Crystal record: SnMoS4 (Pmma)

The starting structure is that of MoS2 (P6_3/mmc), with 1/2 of the Mo replaced by Sn in one ordered arrangement.

Structure relaxed by rev-vdW-DF2 in the program VASP.

Computing times, on virtual CPUs of a shared Intel Xeon server
Method | k-points | One run
rev-vdW-DF2 (VASP) | 3×10×5 | 2.9 min on 2 CPUs
MS2 (VASP) | 3×10×5 | 5.1 min on 2 CPUs
One run is the wall time to compute the 12-atom cell from scratch, at fixed geometry with those k-points, plus any analysis of its bands, orbitals and charges, which differs between methods.

A machine-learned potential finds that this structure, once disturbed, distorts and gains at least 14 meV per atom. The formation energy's elemental references include the S8 molecule. The density of states is a broadened average over interpolated bands, and can be 20% or more from the value at the Fermi level itself.

{"space_group": "Pmma (No. 51)", "abc_angstrom": [10.743, 3.4, 6.567], "angles": [90, 90, 90], "sites": [["S", "4j", 0.6094, 0.5, 0.1571], ["S", "4i", 0.1082, 0, 0.4326], ["Mo", "2e", 0.25, 0, 0.7075], ["Sn", "2f", 0.25, 0.5, 0.1823]]}

Method | Formation energy (eV/atom) | Volume per atom (Å³) | Density of states within 0.4 eV of E_F (states/eV per atom)
rev-vdW-DF2 | −0.466 | 19.99 | 0.35

It has no band gap in rev-vdW-DF2, and the states at the Fermi level are mainly Mo d and S p.